Relaxed structures: Zn8S5SeTe2

One point defect at a time was put into Zn8S5SeTe2: S vacancy (site 5 of 5); S-on-Te antisite (site 1 of 2). The perfect cell has 64 atoms. Its lattice was held, and the atoms relaxed.

Zn8S5SeTe2 (P3m1), relaxed in HSE06:
{"group": "P3m1", "cell": {"a": 3.989, "c": 26.117}, "sites": [["S", "1a", 0, 0, 0.1633], ["S", "1a", 0, 0, 0.5248], ["S", "1a", 0, 0, 0.9025], ["S", "1b", "1/3", "2/3", 0.7854], ["S", "1c", "2/3", "1/3", 0.2808], ["Se", "1b", "1/3", "2/3", 0.4034], ["Te", "1c", "2/3", "1/3", 0.0346], ["Te", "1c", "2/3", "1/3", 0.6568], ["Zn", "1a", 0, 0, 0.2535], ["Zn", "1a", 0, 0, 0.614], ["Zn", "1a", 0, 0, 0.9918], ["Zn", "1b", "1/3", "2/3", 0.498], ["Zn", "1b", "1/3", "2/3", 0.8756], ["Zn", "1c", "2/3", "1/3", 0.1362], ["Zn", "1c", "2/3", "1/3", 0.3707], ["Zn", "1c", "2/3", "1/3", 0.7583]]}

Zn8S5SeTe2 (P3m1), relaxed in r2SCAN:
{"group": "P3m1", "cell": {"a": 3.966, "c": 25.954}, "sites": [["S", "1a", 0, 0, 0.1633], ["S", "1a", 0, 0, 0.5247], ["S", "1a", 0, 0, 0.9025], ["S", "1b", "1/3", "2/3", 0.7854], ["S", "1c", "2/3", "1/3", 0.2809], ["Se", "1b", "1/3", "2/3", 0.4034], ["Te", "1c", "2/3", "1/3", 0.0346], ["Te", "1c", "2/3", "1/3", 0.6568], ["Zn", "1a", 0, 0, 0.2536], ["Zn", "1a", 0, 0, 0.6139], ["Zn", "1a", 0, 0, 0.9916], ["Zn", "1b", "1/3", "2/3", 0.498], ["Zn", "1b", "1/3", "2/3", 0.8756], ["Zn", "1c", "2/3", "1/3", 0.1362], ["Zn", "1c", "2/3", "1/3", 0.3708], ["Zn", "1c", "2/3", "1/3", 0.7583]]}

Zn8S5SeTe2 (P3m1), relaxed in r2SCAN+D4:
{"group": "P3m1", "cell": {"a": 3.95, "c": 25.855}, "sites": [["S", "1a", 0, 0, 0.1633], ["S", "1a", 0, 0, 0.5246], ["S", "1a", 0, 0, 0.9024], ["S", "1b", "1/3", "2/3", 0.7854], ["S", "1c", "2/3", "1/3", 0.2808], ["Se", "1b", "1/3", "2/3", 0.4034], ["Te", "1c", "2/3", "1/3", 0.0346], ["Te", "1c", "2/3", "1/3", 0.6569], ["Zn", "1a", 0, 0, 0.2537], ["Zn", "1a", 0, 0, 0.6138], ["Zn", "1a", 0, 0, 0.9915], ["Zn", "1b", "1/3", "2/3", 0.4981], ["Zn", "1b", "1/3", "2/3", 0.8756], ["Zn", "1c", "2/3", "1/3", 0.1363], ["Zn", "1c", "2/3", "1/3", 0.3708], ["Zn", "1c", "2/3", "1/3", 0.7584]]}

A neutral S vacancy (site 5 of 5) in Zn8S5SeTe2 (P3m1), 64-atom cell, relaxed in HSE06:
{"group": "P3m1", "cell": {"a": 7.978, "c": 26.117}, "sites": [["S", "1a", 0, 0, 0.0977], ["S", "1a", 0, 0, 0.8357], ["S", "1b", "1/3", "2/3", 0.7151], ["S", "1c", "2/3", "1/3", 0.2194], ["S", "3d", 0.0006, 0.5003, 0.8352], ["S", "3d", 0.1661, 0.3322, 0.2162], ["S", "3d", 0.3326, 0.1663, 0.717], ["S", "3d", 0.5006, 0.0011, 0.0988], ["S", "3d", 0.5009, 0.0019, 0.473], ["Se", "1c", "2/3", "1/3", 0.595], ["Se", "3d", 0.1646, 0.3292, 0.592], ["Te", "1b", "1/3", "2/3", 0.343], ["Te", "1b", "1/3", "2/3", 0.9659], ["Te", "3d", 0.3094, 0.1547, 0.3486], ["Te", "3d", 0.3339, 0.167, 0.9652], ["Zn", "1a", 0, 0, 0.0083], ["Zn", "1a", 0, 0, 0.4147], ["Zn", "1a", 0, 0, 0.7454], ["Zn", "1b", "1/3", "2/3", 0.2425], ["Zn", "1b", "1/3", "2/3", 0.6243], ["Zn", "1b", "1/3", "2/3", 0.8639], ["Zn", "1c", "2/3", "1/3", 0.1283], ["Zn", "1c", "2/3", "1/3", 0.5005], ["Zn", "3d", 0.001, 0.5005, 0.7447], ["Zn", "3d", 0.1662, 0.3324, 0.126], ["Zn", "3d", 0.1685, 0.337, 0.4972], ["Zn", "3d", 0.3296, 0.1648, 0.246], ["Zn", "3d", 0.3329, 0.1665, 0.627], ["Zn", "3d", 0.3338, 0.1669, 0.8633], ["Zn", "3d", 0.5004, 0.0009, 0.0093], ["Zn", "3d", 0.5031, 0.0061, 0.3826]]}

A neutral S vacancy (site 5 of 5) in Zn8S5SeTe2 (P3m1), 64-atom cell, relaxed in PBEsol:
{"group": "P3m1", "cell": {"a": 7.875, "c": 25.799}, "sites": [["S", "1a", 0, 0, 0.0979], ["S", "1a", 0, 0, 0.8356], ["S", "1b", "1/3", "2/3", 0.7141], ["S", "1c", "2/3", "1/3", 0.2208], ["S", "3d", 0.0009, 0.5005, 0.8349], ["S", "3d", 0.166, 0.332, 0.2166], ["S", "3d", 0.3325, 0.1662, 0.7167], ["S", "3d", 0.5008, 0.0015, 0.0994], ["S", "3d", 0.5011, 0.0021, 0.4727], ["Se", "1c", "2/3", "1/3", 0.5946], ["Se", "3d", 0.1641, 0.3283, 0.591], ["Te", "1b", "1/3", "2/3", 0.3429], ["Te", "1b", "1/3", "2/3", 0.9662], ["Te", "3d", 0.3051, 0.1526, 0.3496], ["Te", "3d", 0.3342, 0.1671, 0.965], ["Zn", "1a", 0, 0, 0.0086], ["Zn", "1a", 0, 0, 0.4193], ["Zn", "1a", 0, 0, 0.745], ["Zn", "1b", "1/3", "2/3", 0.2426], ["Zn", "1b", "1/3", "2/3", 0.623], ["Zn", "1b", "1/3", "2/3", 0.8639], ["Zn", "1c", "2/3", "1/3", 0.1292], ["Zn", "1c", "2/3", "1/3", 0.5], ["Zn", "3d", 0.0015, 0.5007, 0.7441], ["Zn", "3d", 0.1658, 0.3316, 0.4956], ["Zn", "3d", 0.1661, 0.3322, 0.1262], ["Zn", "3d", 0.3285, 0.1643, 0.2467], ["Zn", "3d", 0.3325, 0.1662, 0.6267], ["Zn", "3d", 0.334, 0.167, 0.863], ["Zn", "3d", 0.5007, 0.0013, 0.0099], ["Zn", "3d", 0.5034, 0.0068, 0.3828]]}

A neutral S vacancy (site 5 of 5) in Zn8S5SeTe2 (P3m1), 64-atom cell, relaxed in r2SCAN:
{"group": "P3m1", "cell": {"a": 7.932, "c": 25.954}, "sites": [["S", "1a", 0, 0, 0.0978], ["S", "1a", 0, 0, 0.8355], ["S", "1b", "1/3", "2/3", 0.7144], ["S", "1c", "2/3", "1/3", 0.22], ["S", "3d", 0.0008, 0.5004, 0.8349], ["S", "3d", 0.166, 0.332, 0.2164], ["S", "3d", 0.3325, 0.1663, 0.7167], ["S", "3d", 0.5007, 0.0013, 0.0991], ["S", "3d", 0.501, 0.0019, 0.4729], ["Se", "1c", "2/3", "1/3", 0.5949], ["Se", "3d", 0.1643, 0.3287, 0.5915], ["Te", "1b", "1/3", "2/3", 0.3431], ["Te", "1b", "1/3", "2/3", 0.9662], ["Te", "3d", 0.3086, 0.1543, 0.3493], ["Te", "3d", 0.334, 0.167, 0.9653], ["Zn", "1a", 0, 0, 0.0085], ["Zn", "1a", 0, 0, 0.4174], ["Zn", "1a", 0, 0, 0.7451], ["Zn", "1b", "1/3", "2/3", 0.2426], ["Zn", "1b", "1/3", "2/3", 0.6235], ["Zn", "1b", "1/3", "2/3", 0.8638], ["Zn", "1c", "2/3", "1/3", 0.1288], ["Zn", "1c", "2/3", "1/3", 0.5003], ["Zn", "3d", 0.0012, 0.5006, 0.7443], ["Zn", "3d", 0.1661, 0.3323, 0.1261], ["Zn", "3d", 0.1671, 0.3342, 0.4963], ["Zn", "3d", 0.3291, 0.1646, 0.2465], ["Zn", "3d", 0.3326, 0.1663, 0.6267], ["Zn", "3d", 0.3338, 0.1669, 0.8631], ["Zn", "3d", 0.5005, 0.0011, 0.0096], ["Zn", "3d", 0.5031, 0.0061, 0.3828]]}

A neutral S vacancy (site 5 of 5) in Zn8S5SeTe2 (P3m1), 64-atom cell, relaxed in r2SCAN+D4:
{"group": "P3m1", "cell": {"a": 7.9, "c": 25.855}, "sites": [["S", "1a", 0, 0, 0.0979], ["S", "1a", 0, 0, 0.8355], ["S", "1b", "1/3", "2/3", 0.7141], ["S", "1c", "2/3", "1/3", 0.2204], ["S", "3d", 0.0009, 0.5005, 0.8349], ["S", "3d", 0.166, 0.3319, 0.2165], ["S", "3d", 0.3325, 0.1662, 0.7167], ["S", "3d", 0.5007, 0.0015, 0.0993], ["S", "3d", 0.5008, 0.0017, 0.4731], ["Se", "1c", "2/3", "1/3", 0.5948], ["Se", "3d", 0.1641, 0.3282, 0.5912], ["Te", "1b", "1/3", "2/3", 0.343], ["Te", "1b", "1/3", "2/3", 0.9662], ["Te", "3d", 0.3081, 0.1541, 0.3495], ["Te", "3d", 0.3341, 0.167, 0.9651], ["Zn", "1a", 0, 0, 0.0085], ["Zn", "1a", 0, 0, 0.4179], ["Zn", "1a", 0, 0, 0.745], ["Zn", "1b", "1/3", "2/3", 0.2425], ["Zn", "1b", "1/3", "2/3", 0.6229], ["Zn", "1b", "1/3", "2/3", 0.8638], ["Zn", "1c", "2/3", "1/3", 0.1291], ["Zn", "1c", "2/3", "1/3", 0.5001], ["Zn", "3d", 0.0015, 0.5007, 0.7441], ["Zn", "3d", 0.1653, 0.3306, 0.4959], ["Zn", "3d", 0.1661, 0.3322, 0.1261], ["Zn", "3d", 0.3289, 0.1644, 0.2466], ["Zn", "3d", 0.3325, 0.1662, 0.6267], ["Zn", "3d", 0.3339, 0.167, 0.863], ["Zn", "3d", 0.5006, 0.0012, 0.0098], ["Zn", "3d", 0.5029, 0.0059, 0.3831]]}

A neutral S-on-Te antisite (site 1 of 2) in Zn8S5SeTe2 (P3m1), 64-atom cell, relaxed in HSE06:
{"group": "P3m1", "cell": {"a": 7.978, "c": 26.117}, "sites": [["S", "1a", 0, 0, 0.3444], ["S", "1a", 0, 0, 0.7188], ["S", "1b", "1/3", "2/3", 0.2157], ["S", "1c", "2/3", "1/3", 0.1004], ["S", "1c", "2/3", "1/3", 0.475], ["S", "1c", "2/3", "1/3", 0.8364], ["S", "3d", 0.0006, 0.5003, 0.7181], ["S", "3d", 0.1645, 0.329, 0.4717], ["S", "3d", 0.1665, 0.3329, 0.0987], ["S", "3d", 0.1668, 0.3337, 0.8368], ["S", "3d", 0.3287, 0.1644, 0.2176], ["Se", "1b", "1/3", "2/3", 0.593], ["Se", "3d", 0.3327, 0.1664, 0.5955], ["Te", "1a", 0, 0, 0.9658], ["Te", "3d", 0.0007, 0.5004, 0.3436], ["Te", "3d", 0.5005, 0.0011, 0.9664], ["Zn", "1a", 0, 0, 0.2507], ["Zn", "1a", 0, 0, 0.6287], ["Zn", "1a", 0, 0, 0.8639], ["Zn", "1b", "1/3", "2/3", 0.1256], ["Zn", "1b", "1/3", "2/3", 0.4972], ["Zn", "1c", "2/3", "1/3", 0.0107], ["Zn", "1c", "2/3", "1/3", 0.386], ["Zn", "1c", "2/3", "1/3", 0.7457], ["Zn", "3d", 0.0017, 0.5008, 0.6278], ["Zn", "3d", 0.1548, 0.3097, 0.3815], ["Zn", "3d", 0.1665, 0.333, 0.0092], ["Zn", "3d", 0.1669, 0.3337, 0.7462], ["Zn", "3d", 0.3306, 0.1653, 0.1269], ["Zn", "3d", 0.3317, 0.1658, 0.5009], ["Zn", "3d", 0.5002, 0.0004, 0.8643], ["Zn", "3d", 0.5006, 0.0011, 0.2427]]}

A neutral S-on-Te antisite (site 1 of 2) in Zn8S5SeTe2 (P3m1), 64-atom cell, relaxed in PBEsol:
{"group": "P3m1", "cell": {"a": 7.875, "c": 25.799}, "sites": [["S", "1a", 0, 0, 0.3442], ["S", "1a", 0, 0, 0.719], ["S", "1b", "1/3", "2/3", 0.2157], ["S", "1c", "2/3", "1/3", 0.1008], ["S", "1c", "2/3", "1/3", 0.4753], ["S", "1c", "2/3", "1/3", 0.8363], ["S", "3d", 0.0007, 0.5004, 0.7181], ["S", "3d", 0.1645, 0.329, 0.4717], ["S", "3d", 0.1665, 0.333, 0.0988], ["S", "3d", 0.1669, 0.3338, 0.8368], ["S", "3d", 0.3285, 0.1642, 0.2176], ["Se", "1b", "1/3", "2/3", 0.5927], ["Se", "3d", 0.3327, 0.1663, 0.5955], ["Te", "1a", 0, 0, 0.9656], ["Te", "3d", 0.0008, 0.5004, 0.3435], ["Te", "3d", 0.5006, 0.0013, 0.9663], ["Zn", "1a", 0, 0, 0.2508], ["Zn", "1a", 0, 0, 0.629], ["Zn", "1a", 0, 0, 0.8638], ["Zn", "1b", "1/3", "2/3", 0.1255], ["Zn", "1b", "1/3", "2/3", 0.4968], ["Zn", "1c", "2/3", "1/3", 0.0112], ["Zn", "1c", "2/3", "1/3", 0.3863], ["Zn", "1c", "2/3", "1/3", 0.7455], ["Zn", "3d", 0.0019, 0.501, 0.6279], ["Zn", "3d", 0.1545, 0.309, 0.3816], ["Zn", "3d", 0.1665, 0.333, 0.0095], ["Zn", "3d", 0.1669, 0.3338, 0.7461], ["Zn", "3d", 0.3304, 0.1652, 0.1269], ["Zn", "3d", 0.3316, 0.1658, 0.5007], ["Zn", "3d", 0.5003, 0.0005, 0.8642], ["Zn", "3d", 0.5006, 0.0012, 0.2425]]}

A neutral S-on-Te antisite (site 1 of 2) in Zn8S5SeTe2 (P3m1), 64-atom cell, relaxed in r2SCAN:
{"group": "P3m1", "cell": {"a": 7.932, "c": 25.954}, "sites": [["S", "1a", 0, 0, 0.3444], ["S", "1a", 0, 0, 0.7188], ["S", "1b", "1/3", "2/3", 0.2156], ["S", "1c", "2/3", "1/3", 0.1006], ["S", "1c", "2/3", "1/3", 0.4752], ["S", "1c", "2/3", "1/3", 0.8363], ["S", "3d", 0.0007, 0.5003, 0.718], ["S", "3d", 0.1644, 0.3289, 0.4717], ["S", "3d", 0.1665, 0.3329, 0.0987], ["S", "3d", 0.1669, 0.3337, 0.8367], ["S", "3d", 0.3286, 0.1643, 0.2176], ["Se", "1b", "1/3", "2/3", 0.5929], ["Se", "3d", 0.3327, 0.1663, 0.5955], ["Te", "1a", 0, 0, 0.9659], ["Te", "3d", 0.0006, 0.5003, 0.3437], ["Te", "3d", 0.5005, 0.0011, 0.9665], ["Zn", "1a", 0, 0, 0.2508], ["Zn", "1a", 0, 0, 0.6288], ["Zn", "1a", 0, 0, 0.8639], ["Zn", "1b", "1/3", "2/3", 0.1255], ["Zn", "1b", "1/3", "2/3", 0.497], ["Zn", "1c", "2/3", "1/3", 0.0109], ["Zn", "1c", "2/3", "1/3", 0.3862], ["Zn", "1c", "2/3", "1/3", 0.7455], ["Zn", "3d", 0.0018, 0.5009, 0.6277], ["Zn", "3d", 0.1547, 0.3094, 0.3815], ["Zn", "3d", 0.1665, 0.333, 0.0093], ["Zn", "3d", 0.1669, 0.3338, 0.7461], ["Zn", "3d", 0.3305, 0.1652, 0.1269], ["Zn", "3d", 0.3316, 0.1658, 0.5008], ["Zn", "3d", 0.5002, 0.0005, 0.8643], ["Zn", "3d", 0.5006, 0.0011, 0.2427]]}

A neutral S-on-Te antisite (site 1 of 2) in Zn8S5SeTe2 (P3m1), 64-atom cell, relaxed in r2SCAN+D4:
{"group": "P3m1", "cell": {"a": 7.9, "c": 25.855}, "sites": [["S", "1a", 0, 0, 0.3443], ["S", "1a", 0, 0, 0.7189], ["S", "1b", "1/3", "2/3", 0.2156], ["S", "1c", "2/3", "1/3", 0.1007], ["S", "1c", "2/3", "1/3", 0.4753], ["S", "1c", "2/3", "1/3", 0.8363], ["S", "3d", 0.0007, 0.5004, 0.718], ["S", "3d", 0.1644, 0.3289, 0.4718], ["S", "3d", 0.1665, 0.3329, 0.0988], ["S", "3d", 0.1669, 0.3337, 0.8367], ["S", "3d", 0.3285, 0.1642, 0.2176], ["Se", "1b", "1/3", "2/3", 0.5928], ["Se", "3d", 0.3327, 0.1663, 0.5955], ["Te", "1a", 0, 0, 0.9658], ["Te", "3d", 0.0007, 0.5004, 0.3436], ["Te", "3d", 0.5006, 0.0012, 0.9664], ["Zn", "1a", 0, 0, 0.2508], ["Zn", "1a", 0, 0, 0.6288], ["Zn", "1a", 0, 0, 0.8638], ["Zn", "1b", "1/3", "2/3", 0.1255], ["Zn", "1b", "1/3", "2/3", 0.4968], ["Zn", "1c", "2/3", "1/3", 0.0111], ["Zn", "1c", "2/3", "1/3", 0.3862], ["Zn", "1c", "2/3", "1/3", 0.7455], ["Zn", "3d", 0.0019, 0.501, 0.6277], ["Zn", "3d", 0.1546, 0.3093, 0.3816], ["Zn", "3d", 0.1665, 0.3329, 0.0094], ["Zn", "3d", 0.1669, 0.3338, 0.7461], ["Zn", "3d", 0.3304, 0.1652, 0.1269], ["Zn", "3d", 0.3317, 0.1658, 0.5008], ["Zn", "3d", 0.5003, 0.0005, 0.8642], ["Zn", "3d", 0.5006, 0.0012, 0.2426]]}
